Relaxed structures: HfO2

One point defect at a time was put into HfO2: O vacancy (3-fold site); Hf vacancy; O interstitial. The perfect cell has 24 atoms. Its lattice was held, and the atoms relaxed.

A neutral O vacancy (3-fold site) in HfO2 (P21/c), 24-atom cell, relaxed in PBEsol (VASP):
23
Lattice="4.2014 0 5.1693 -5.0776 5.1566 0.0028 -5.0776 -5.1566 0.0028" pbc="T T T"
O -7.37 1.33 0.111
O -2.255 1.319 0.117
O -5.54 -0.886 0.806
O -0.5 -0.833 0.832
Hf -8.951 0.241 1.094
Hf -3.843 0.227 1.077
Hf -1.676 -2.356 1.511
Hf -1.653 2.791 1.51
O -5.042 1.71 1.783
O -3.217 -1.233 2.482
O -3.216 3.905 2.48
O -2.786 -3.915 2.677
O -2.731 1.258 2.692
O -0.937 -1.739 3.398
O -0.919 3.415 3.381
Hf -4.293 -2.792 3.667
Hf -4.297 2.359 3.67
Hf -2.098 -0.223 4.096
Hf 2.968 -0.228 4.089
O -0.366 0.851 4.348
O -5.478 0.861 4.391
O -3.654 -1.318 5.065
O 1.424 -1.325 5.06

A neutral Hf vacancy in HfO2 (P21/c), 24-atom cell, spin-polarized, relaxed in PBEsol (VASP):
23
Lattice="4.2014 0 5.1693 -5.0776 5.1566 0.0028 -5.0776 -5.1566 0.0028" pbc="T T T"
O -7.808 -1.243 0.06
O -7.34 1.358 0.065
O -2.234 1.268 0.225
O -5.543 -0.838 0.882
O -0.49 -0.816 0.913
Hf -8.858 0.182 1.119
Hf -3.83 0.255 1.091
O -4.952 -3.305 1.343
Hf -1.691 2.789 1.478
Hf -1.746 -2.36 1.553
O -5.018 1.775 1.76
O -3.14 -1.12 2.443
O -2.609 -3.991 2.569
O -3.265 3.877 2.575
O -2.729 1.305 2.721
O -1.203 3.411 3.426
O -0.948 -1.758 3.496
Hf -4.27 2.369 3.713
Hf -2.217 -0.249 4.076
Hf 2.859 -0.078 4.136
O -0.291 0.528 4.191
O -5.435 0.774 4.326
O 1.4 -1.332 5.105

A neutral O interstitial in HfO2 (P21/c), 24-atom cell, relaxed in PBEsol (VASP):
25
Lattice="4.2014 0 5.1693 -5.0776 5.1566 0.0028 -5.0776 -5.1566 0.0028" pbc="T T T"
O -2.303 1.317 0.107
O -7.403 1.386 0.055
O -5.28 -1.393 0.477
O -0.469 -0.817 0.774
Hf -8.904 0.229 1.068
Hf -3.854 0.218 1.085
O -5.933 -0.344 1.304
Hf -1.636 -2.327 1.46
Hf -1.7 2.733 1.577
O -4.919 1.869 1.711
O -5.065 -3.541 1.866
O -3.265 -1.261 2.485
O -3.223 3.918 2.496
O -2.7 -3.889 2.671
O -2.726 1.22 2.677
O -0.923 -1.674 3.293
O -0.95 3.342 3.46
Hf -4.304 2.413 3.637
Hf -4.291 -2.844 3.683
Hf -2.136 -0.233 4.095
Hf 3.01 -0.217 4.068
O -5.454 0.879 4.33
O -0.417 0.808 4.411
O -3.635 -1.343 5.085
O 1.456 -1.289 5.051
